Computed properties of W4Nb3ReSn4 (Amm2)

This crystal was modelled from WMoSn (I4/mmm) by replacing 25% of the Mo by Re in an ordered pattern, then replacing Mo by Nb.

We optimised the atoms and lattice with plane-wave r2SCAN in our DFT code, keeping the symmetry. For comparison we relaxed it with the hybrid HSE06 (our DFT code), PBEsol (our DFT code) and the machine-learned potential PET-OMat-S.

Computing times, on virtual CPUs of a shared AMD EPYC server
Method | k-points | One run
r2SCAN (our DFT code) | 7×7×7 | 3 min on 1 CPU
r2SCAN (VASP) | 7×7×7 | not given
PBEsol (our DFT code) | 7×7×7 | 2.1 min on 1 CPU
r2SCAN+rVV10 (our DFT code) | 7×7×7 | 1.9 min on 1 CPU
HSE06 (our DFT code) | 7×7×7 | 94 s on 16 CPUs
PET-OMat-S | n/a | under 1 s on 1 CPU
One run is the wall time to compute the 12-atom cell from scratch, at fixed geometry with those k-points, plus any analysis of its bands, orbitals and charges, which differs between methods.

HSE06 tends to make a metal's bands too wide and its moments too large, so a GGA is often nearer to measurement. The density of states is a broadened average over interpolated bands, and can be 20% or more from the value at the Fermi level itself.

The crystal is orthorhombic, Amm2 (No. 38), with a = 4.584 Å, b = 4.587 Å, c = 22.150 Å. Its sites are Re 2a (0, 0, 0.3494); Nb 2b (1/2, 0, 0.8562), 2b (1/2, 0, 0.1468), 2a (0, 0, 0.6466); Sn 2a (0, 0, 0.0636), 2b (1/2, 0, 0.5637), 2b (1/2, 0, 0.4338), 2a (0, 0, 0.9337); W 2a (0, 0, 0.2150), 2b (1/2, 0, 0.7163), 2b (1/2, 0, 0.2873), 2a (0, 0, 0.7874).

At 0 K, PET-OMat-S finds no imaginary vibration in a supercell of 48 atoms.

Property | Method and value
Formation energy (eV/atom) | r2SCAN gives 0.017, HSE06 gives −0.002, PBEsol gives −0.012, PET-OMat-S gives 0.029
Volume per atom (Å³) | r2SCAN gives 19.40, HSE06 gives 19.20, PBEsol gives 19.05, PET-OMat-S gives 19.88
Bulk modulus (GPa) | PET-OMat-S gives 124
Density of states within 0.4 eV of E_F (states/eV per atom) | r2SCAN gives 0.51, HSE06 gives 0.42, PBEsol gives 0.57

It has no band gap in r2SCAN, and the states at the Fermi level are mainly Nb d and W d. It has none in HSE06 either.